Monoclinic InAl7N5As2P from first principles

InAl7N5As2P was derived from InAl7N5P3 (Pm; itself made from AlN by substitution) by replacing 66.7% of the P by As in an ordered pattern.

Our DFT code relaxed the cell in r2SCAN, with our DFT code's soft PAW datasets, plane waves to 500 eV, Gaussian smearing of 0.02 eV. That geometry also served for G0W0@HSE06 (VASP). A copy was also relaxed with PBEsol (our DFT code).

Computing times, on virtual CPUs of a shared AMD EPYC server
Method | k-points | One run
r2SCAN (our DFT code) | 4×7×2 | 60 s on 1 CPU
PBEsol (our DFT code) | 4×7×2 | 43 s on 1 CPU
HSE06 (our DFT code) | 3×5×2 | 1.8 min on 1 CPU
G0W0@HSE06 (VASP) | 2×4×1 | not given
evGW0@r2SCAN (VASP) | 2×4×1 | not given
One run is the wall time to compute the 16-atom cell from scratch, at fixed geometry with those k-points, plus any analysis of its bands, orbitals and charges, which differs between methods. Semilocal runs correct the energies, forces and stresses of HSE06 (our DFT code) for a coarse k-mesh, and a single run's time leaves them out.

The G0W0@HSE06 gap is rough, as its basis and k-mesh aren't fully converged. The formation energy's elemental references include orthorhombic P.

Band gap (eV): r2SCAN gives 0.18, G0W0@HSE06 gives 1.13, PBEsol gives 0.00
Formation energy (eV/atom): r2SCAN gives −0.728, PBEsol gives −0.606
Volume per atom (Å³): r2SCAN gives 14.74, PBEsol gives 14.68
Bulk modulus (GPa): PBEsol gives 116

The r2SCAN gap is so narrow that the bands may be crossed or inverted. The self-consistent evGW0@r2SCAN in the program VASP gives a band gap of 0.96 eV.

At 0 K, r2SCAN finds no imaginary vibration at the zone centre. Its r2SCAN energy of mixing from InAl7N5P3 and InAl7N5As3 in the Pm structure is +8 meV/atom.

The crystal is monoclinic (Pm). Its primitive cell in extended XYZ format, in Å:
16
Lattice="6.0165 0 -0.0425 0 3.4812 0 -0.079 0 11.263" pbc="T T T"
N 0.874 0 4.989
N 2.224 1.741 2.171
N 3.916 1.741 5.047
N 4.057 1.741 10.377
N 4.907 0 7.711
Al 1.82 1.741 5.386
Al 0.667 0 8.402
Al 2.431 1.741 0.215
Al 3.807 1.741 3.162
Al 4.9 0 5.648
Al 4.154 1.741 8.428
Al 4.782 0 10.92
P 1.061 0 10.7
As 1.952 1.741 7.677
As 4.789 0 2.023
In 1.118 0 2.763